Relaxed structures: V10NbW

The Nb and W atoms of V10NbW were arranged in different patterns on the sites that they share. All patterns used one cell of 24 atoms with 4 of these sites, and the atoms and the lattice relaxed.

V10NbW (C2/m), C2/m order, relaxed in r2SCAN:
{"group": "C2/m", "cell": {"a": 8.574, "b": 6.063, "c": 6.757, "beta": 108.44}, "sites": [["Nb", "2b", 0, 0.5, 0], ["V", "4e", 0.25, 0.25, 0], ["V", "4i", 0.1638, 0, 0.657], ["V", "4i", 0.1649, 0.5, 0.6576], ["V", "8j", 0.0857, 0.2471, 0.3427], ["W", "2a", 0, 0, 0]]}

V10NbW (C2/m), C2/m order, relaxed in PBEsol:
{"group": "C2/m", "cell": {"a": 8.52, "b": 6.019, "c": 6.696, "beta": 108.51}, "sites": [["Nb", "2b", 0, 0.5, 0], ["V", "4e", 0.25, 0.25, 0], ["V", "4i", 0.1639, 0, 0.6579], ["V", "4i", 0.1652, 0.5, 0.6585], ["V", "8j", 0.0857, 0.2476, 0.3428], ["W", "2a", 0, 0, 0]]}

V10NbW (P2/m), relaxed in r2SCAN:
{"group": "P2/m", "cell": {"a": 6.761, "b": 3.023, "c": 8.607, "beta": 108.55}, "sites": [["Nb", "1f", 0, 0.5, 0.5], ["V", "2m", 0.0014, 0, 0.2435], ["V", "2m", 0.34, 0, 0.0833], ["V", "2m", 0.3476, 0, 0.5891], ["V", "2n", 0.3412, 0.5, 0.8372], ["V", "2n", 0.3437, 0.5, 0.3341], ["W", "1b", 0, 0.5, 0]]}

V10NbW (P2/m), relaxed in PBEsol:
{"group": "P2/m", "cell": {"a": 6.698, "b": 3.003, "c": 8.546, "beta": 108.6}, "sites": [["Nb", "1f", 0, 0.5, 0.5], ["V", "2m", 0.0012, 0, 0.2448], ["V", "2m", 0.3403, 0, 0.0836], ["V", "2m", 0.3469, 0, 0.5885], ["V", "2n", 0.3406, 0.5, 0.8369], ["V", "2n", 0.3428, 0.5, 0.334], ["W", "1b", 0, 0.5, 0]]}
